Monoclinic Ca3Y3P3Te2S from first principles

This crystal was derived from CaLaPTe (R3m) by replacing La by Y, then replacing 33.3% of the Te by S in an ordered pattern.

We optimised the atoms and lattice with plane-wave HSE06 in our DFT code, keeping the symmetry. For comparison we relaxed it with r2SCAN (our DFT code) and the machine-learned potential MACE-MPA-0.

Computing times, on virtual CPUs of a shared AMD EPYC server
Method | k-points | One run
HSE06 (our DFT code) | 3×3×3 | 1.8 min on 2 CPUs
r2SCAN (our DFT code) | 4×4×4 | 2.3 min on 1 CPU
MGGAC (VASP) | 4×4×4 | not given
GLLB-SC (GPAW) | 4×4×4 | not given
DD-r2SCANH (VASP) | 2×2×2 | not given
MACE-MPA-0 | n/a | under 1 s on 1 CPU
One run is the wall time to compute the 12-atom cell from scratch, at fixed geometry with those k-points, plus any analysis of its bands, orbitals and charges, which differs between methods. One run of DD-r2SCANH (VASP) leaves out the run for its permittivity. Semilocal runs correct the energies, forces and stresses of HSE06 (our DFT code) for a coarse k-mesh, and a single run's time leaves them out.

Spin-orbit coupling is left out of the properties listed below, though the crystal holds Te. The formation energy's elemental references include orthorhombic P and the S8 molecule. The HSE06 k-mesh is coarse, which can put its gap about 0.05 eV off.

The crystal is monoclinic, Cm (No. 8), with a = 7.209 Å, b = 12.477 Å, c = 7.342 Å, β = 109.1°. Its sites are P 2a (0.410, 0, 0.237), 4b (0.414, 0.3316, 0.237); Ca 4b (0.160, 0.1600, 0.998), 2a (0.680, 0, 0.994); S 2a (0.899, 0, 0.699); Te 4b (0.407, 0.1671, 0.720); Y 4b (0.154, 0.3401, 0.444), 2a (0.135, 0, 0.448).

At 0 K, PBEsol in our DFT code finds no imaginary vibration at the zone centre. Its HSE06 energy of mixing from CaYPTe and CaYPS in the R3m structure is +23 meV/atom.

Property | HSE06 | r2SCAN | MACE-MPA-0
Band gap (eV) | 1.22 | 0.92 | n/a
Formation energy (eV/atom) | −1.808 | −1.874 | −1.610
Volume per atom (Å³) | 26.00 | 26.11 | 26.08
Bulk modulus (GPa) | 60 | 61 | 54
Harmonic-mean hole mass (m_e) | n/a | 0.43 | n/a
Shear modulus (GPa) | 42 | 42 | 38

In HSE06 the gap is indirect. Local-orbital LDA in the program CP2K disagrees on the band gap, giving 0.28 eV. PBEsol in our DFT code disagrees on the band gap, giving 0.39 eV.